Relaxed structures: Cu2AlBSe4

In Cu2AlBSe4, every Cu atom was replaced by Ag or Au. Each began in the structure of Cu2AlBSe4, and the atoms and the lattice relaxed within its symmetry.

Cu2AlBSe4 (I-4), relaxed in LDA (Quantum ESPRESSO):
{"group": "I-4", "cell": {"a": 5.318, "c": 10.373}, "sites": [["Al", "2b", 0, 0, 0.5], ["B", "2c", 0, 0.5, 0.25], ["Cu", "2a", 0, 0, 0], ["Cu", "2d", 0, 0.5, 0.75], ["Se", "8g", 0.2212, 0.2707, 0.1362]]}

Cu2AlBSe4 (I-4), relaxed in mBEEF (VASP):
{"group": "I-4", "cell": {"a": 5.436, "c": 10.394}, "sites": [["Al", "2b", 0, 0, 0.5], ["B", "2c", 0, 0.5, 0.25], ["Cu", "2a", 0, 0, 0], ["Cu", "2d", 0, 0.5, 0.75], ["Se", "8g", 0.2215, 0.278, 0.1354]]}

Ag2AlBSe4 (I-4), relaxed in mBEEF (VASP):
{"group": "I-4", "cell": {"a": 5.874, "c": 10.181}, "sites": [["Ag", "2a", 0, 0, 0], ["Ag", "2d", 0, 0.5, 0.75], ["Al", "2b", 0, 0, 0.5], ["B", "2c", 0, 0.5, 0.25], ["Se", "8g", 0.1888, 0.7221, 0.3651]]}

Au2AlBSe4 (I-4), unstable to distortion according to a learned potential, relaxed in r2SCAN (VASP):
{"group": "I-4", "cell": {"a": 5.74, "c": 10.438}, "sites": [["Al", "2b", 0, 0, 0.5], ["Au", "2a", 0, 0, 0], ["Au", "2d", 0, 0.5, 0.75], ["B", "2c", 0, 0.5, 0.25], ["Se", "8g", 0.1971, 0.7231, 0.364]]}

Au2AlBSe4 (I-4), unstable to distortion according to a learned potential, relaxed in LDA (Quantum ESPRESSO):
{"group": "I-4", "cell": {"a": 5.61, "c": 10.453}, "sites": [["Al", "2b", 0, 0, 0.5], ["Au", "2a", 0, 0, 0], ["Au", "2d", 0, 0.5, 0.75], ["B", "2c", 0, 0.5, 0.25], ["Se", "8g", 0.2023, 0.7222, 0.3631]]}
